Relaxed structures: BePdF6

In BePdF6, one Pd atom in 4 was replaced by Cu or Pt. All runs used one cell of 32 atoms, in which the atoms and the lattice relaxed.

Cu substituting for Pd in BePdF6 (R-3), 1 in 4, spin-polarized, relaxed in PBE (GPAW):
{"group": "R-3", "cell": {"a": 9.671, "c": 12.732}, "sites": [["Be", "3b", 0, 0, 0.5], ["Be", "9d", 0, 0.5, 0.5], ["Cu", "3a", 0, 0, 0], ["F", "18f", 0.005, 0.3198, 0.754], ["F", "18f", 0.0053, 0.8205, 0.7543], ["F", "18f", 0.0131, 0.8555, 0.421], ["F", "18f", 0.0355, 0.1816, 0.9113], ["Pd", "9e", 0, 0.5, 0]]}

Pt substituting for Pd in BePdF6 (R-3), 1 in 4, relaxed in PBE (GPAW):
{"group": "R-3", "cell": {"a": 9.671, "c": 12.785}, "sites": [["Be", "3b", 0, 0, 0.5], ["Be", "9d", 0, 0.5, 0.5], ["F", "18f", 0.0087, 0.8197, 0.7549], ["F", "18f", 0.0098, 0.3203, 0.7538], ["F", "18f", 0.0139, 0.8561, 0.4213], ["F", "18f", 0.0225, 0.1758, 0.9119], ["Pd", "9e", 0, 0.5, 0], ["Pt", "3a", 0, 0, 0]]}
